Orthorhombic Ni3Cu3Sn2 from first principles

The starting structure is that of Cu3Sn (Pmmn), with 1/2 of the Cu replaced by Ni in one ordered arrangement.

PBEsol: plane-wave DFT (VASP), gave the structure
MACE-MPA-0: machine-learned potential, relaxed for itself

Computing times, on virtual CPUs of a shared server
Method | k-points | One run
PBEsol (VASP) | 9×7×8 | 4.3 min on 2 CPUs
MACE-MPA-0 | n/a | under 1 s on 1 CPU
One run is the wall time to compute the 8-atom cell from scratch, at fixed geometry with those k-points, plus any analysis of its bands, orbitals and charges, which differs between methods.

The density of states is a broadened average over interpolated bands, and can be 20% or more from the value at the Fermi level itself. The properties listed below are for a state with no moment on Ni. The k-mesh alone can make changes of about 3% in the density of states, so its trend here is hardly resolved.

The crystal is orthorhombic (Pmm2). Its primitive cell in POSCAR format:
Ni3Cu3Sn2
1.0
0 4.2718 0
0 0 5.3439
4.5681 0 0
Ni Cu Sn
3 3 2
Direct
0.5 0.748 0.8369
0.5 0.252 0.8369
0 0.5 0.6796
0.5 0 0.3064
0 0.7462 0.1615
0 0.2538 0.1615
0.5 0.5 0.3425
0 0 0.6747

Property | PBEsol | MACE-MPA-0
Formation energy (eV/atom) | −0.124 | −0.090
Volume per atom (Å³) | 13.04 | 13.60
Bulk modulus (GPa) | n/a | 133
Density of states at E_F (states/eV per atom) | 0.51 | n/a

It has no band gap in PBEsol, and the states at the Fermi level are mainly Ni d.

At 0 K, MACE-MPA-0 finds no imaginary vibration in a supercell of 64 atoms.